Relaxed structures: Cd5S3Se2

Films of Cd5S3Se2 with (100) faces were cut to different thicknesses. Each has the bulk's composition, and bare surfaces. Indices refer to the conventional cell of the ordered crystal (I-4m2). On the cubic axes of the simpler crystal in which S and Se aren't told apart, (100) is of the type {110}. The in-plane lattice was held at the bulk's, and all atoms relaxed.

Cd5S3Se2 (I-4m2), relaxed in r2SCAN (VASP):
{"group": "I-4m2", "cell": {"a": 4.236, "c": 29.84}, "sites": [["Cd", "2b", 0, 0, 0.5], ["Cd", "4e", 0, 0, 0.1061], ["Cd", "4e", 0, 0, 0.2979], ["S", "2c", 0, 0.5, 0.25], ["S", "4f", 0, 0.5, 0.6542], ["Se", "4f", 0, 0.5, 0.0531]]}

The (100) surface of Cd5S3Se2 (I-4m2), 4.2 Å film, relaxed in r2SCAN (VASP):
20
Lattice="4.2367 0 0 0 29.8496 0 0 0 15.1006" pbc="T T F"
Se 0 1.177 6.043
Se 0 13.345 6.055
S 0 19.012 6.468
S 0 25.282 6.455
S 0 7.223 6.552
Cd 2.118 12.224 7.039
Cd 2.118 0.168 7.147
Cd 2.118 24.205 7.193
Cd 2.118 6.174 7.322
Cd 2.118 18.051 7.362
Cd 0 3.126 7.738
Cd 0 21.099 7.779
Cd 0 9.28 7.907
Cd 0 15.093 7.954
Cd 0 27.149 8.062
S 2.118 22.147 8.549
S 2.118 4.087 8.633
S 2.118 10.357 8.646
Se 2.118 28.27 9.046
Se 2.118 16.102 9.058

The (100) surface of Cd5S3Se2 (I-4m2), 4.2 Å film, relaxed in PBEsol (VASP):
20
Lattice="4.201 0 0 0 29.6113 0 0 0 15.1006" pbc="T T F"
Se 0 13.226 6.047
Se 0 1.17 6.061
S 0 25.075 6.448
S 0 7.173 6.529
S 0 18.879 6.461
Cd 2.101 12.114 7.048
Cd 2.101 0.161 7.171
Cd 2.101 24.008 7.206
Cd 2.101 6.13 7.312
Cd 2.101 17.914 7.356
Cd 0 3.108 7.744
Cd 0 20.936 7.789
Cd 0 9.202 7.895
Cd 0 14.966 7.93
Cd 0 26.919 8.053
S 2.101 4.073 8.64
S 2.101 21.979 8.572
S 2.101 10.269 8.653
Se 2.101 15.975 9.04
Se 2.101 28.032 9.054

The (100) surface of Cd5S3Se2 (I-4m2), 6.3 Å film, relaxed in r2SCAN (VASP):
30
Lattice="4.2367 0 0 0 29.8496 0 0 0 17.2013" pbc="T T F"
Se 0 1.619 6.254
Se 0 13.335 6.271
S 0 7.406 6.389
S 0 19.447 6.388
S 0 25.24 6.402
Cd 2.118 0.285 6.855
Cd 2.118 6.223 6.879
Cd 2.118 12.011 6.887
Cd 2.118 18.253 6.859
Cd 2.118 24.053 6.885
Cd 0 2.891 8.601
S 2.118 4.377 8.601
Cd 0 8.688 8.601
S 2.118 10.167 8.601
Cd 0 14.638 8.601
Se 2.118 16.281 8.601
Cd 0 20.726 8.601
S 2.118 22.201 8.601
Cd 0 26.542 8.601
Se 2.118 28.177 8.601
Cd 2.118 0.285 10.347
Cd 2.118 6.223 10.322
Cd 2.118 12.011 10.314
Cd 2.118 18.253 10.342
Cd 2.118 24.053 10.317
S 0 7.406 10.812
S 0 19.447 10.814
S 0 25.24 10.799
Se 0 1.619 10.947
Se 0 13.335 10.931

The (100) surface of Cd5S3Se2 (I-4m2), 6.3 Å film, relaxed in PBEsol (VASP):
30
Lattice="4.201 0 0 0 29.6113 0 0 0 17.2013" pbc="T T F"
Se 0 1.615 6.26
Se 0 13.234 6.276
S 0 7.354 6.394
S 0 19.298 6.393
S 0 25.045 6.407
Cd 2.101 0.289 6.884
Cd 2.101 6.18 6.911
Cd 2.101 11.918 6.919
Cd 2.101 18.112 6.89
Cd 2.101 23.867 6.917
Cd 0 2.856 8.601
S 2.101 4.332 8.601
Cd 0 8.605 8.601
S 2.101 10.074 8.601
Cd 0 14.504 8.601
Se 2.101 16.139 8.601
Cd 0 20.547 8.601
S 2.101 22.013 8.601
Cd 0 26.317 8.601
Se 2.101 27.943 8.601
Cd 2.101 0.289 10.317
Cd 2.101 6.18 10.29
Cd 2.101 11.918 10.283
Cd 2.101 18.112 10.312
Cd 2.101 23.867 10.284
S 0 7.354 10.807
S 0 19.298 10.808
S 0 25.045 10.794
Se 0 1.615 10.941
Se 0 13.234 10.925

The (100) surface of Cd5S3Se2 (I-4m2), 8.4 Å film, relaxed in r2SCAN (VASP):
40
Lattice="4.2367 0 0 0 29.8496 0 0 0 19.3019" pbc="T T F"
Se 0 1.574 6.205
Se 0 13.28 6.18
S 0 19.484 6.321
S 0 25.192 6.345
S 0 7.4 6.379
Cd 2.118 18.345 6.928
Cd 2.118 0.325 6.999
Cd 2.118 6.283 7.031
Cd 2.118 12.074 7.038
Cd 2.118 24.081 7.002
Cd 0 14.795 8.316
Cd 0 2.982 8.418
Cd 0 26.638 8.396
Cd 0 8.816 8.457
Cd 0 20.819 8.454
Se 2.118 16.37 8.631
S 2.118 4.414 8.698
S 2.118 10.243 8.73
S 2.118 22.245 8.701
Se 2.118 28.212 8.703
S 0 7.321 10.601
Se 0 13.287 10.599
S 0 19.339 10.604
S 0 25.168 10.572
Se 0 1.445 10.671
Cd 2.118 5.894 10.848
Cd 2.118 23.741 10.845
Cd 2.118 11.713 10.906
Cd 2.118 17.907 10.884
Cd 2.118 29.72 10.986
Cd 0 9.156 12.299
Cd 0 15.25 12.303
Cd 0 21.208 12.271
Cd 0 26.999 12.264
Cd 0 3.42 12.374
S 2.118 22.325 12.923
S 2.118 4.559 12.981
S 2.118 10.267 12.957
Se 2.118 16.499 13.097
Se 2.118 28.205 13.122

The (100) surface of Cd5S3Se2 (I-4m2), 8.4 Å film, relaxed in PBEsol (VASP):
40
Lattice="4.201 0 0 0 29.6113 0 0 0 19.3019" pbc="T T F"
Se 0 1.562 6.218
Se 0 13.178 6.191
S 0 19.333 6.34
S 0 7.347 6.395
S 0 24.997 6.362
Cd 2.101 0.325 7.035
Cd 2.101 18.204 6.969
Cd 2.101 23.899 7.044
Cd 2.101 6.242 7.07
Cd 2.101 11.985 7.072
Cd 0 14.67 8.321
Cd 0 2.952 8.424
Cd 0 26.419 8.409
Cd 0 8.74 8.468
Cd 0 20.645 8.467
Se 2.101 16.233 8.647
S 2.101 4.372 8.705
S 2.101 10.158 8.738
S 2.101 22.063 8.713
Se 2.101 27.983 8.721
S 0 7.257 10.589
Se 0 13.177 10.581
S 0 19.178 10.597
S 0 24.963 10.564
Se 0 1.428 10.655
Cd 2.101 5.839 10.835
Cd 2.101 23.546 10.834
Cd 2.101 11.613 10.893
Cd 2.101 17.757 10.878
Cd 2.101 29.476 10.981
Cd 0 21.048 12.232
Cd 0 26.791 12.23
Cd 0 3.398 12.333
Cd 0 9.093 12.258
Cd 0 15.131 12.267
S 2.101 10.192 12.94
S 2.101 22.152 12.907
S 2.101 4.527 12.962
Se 2.101 16.368 13.084
Se 2.101 27.983 13.111
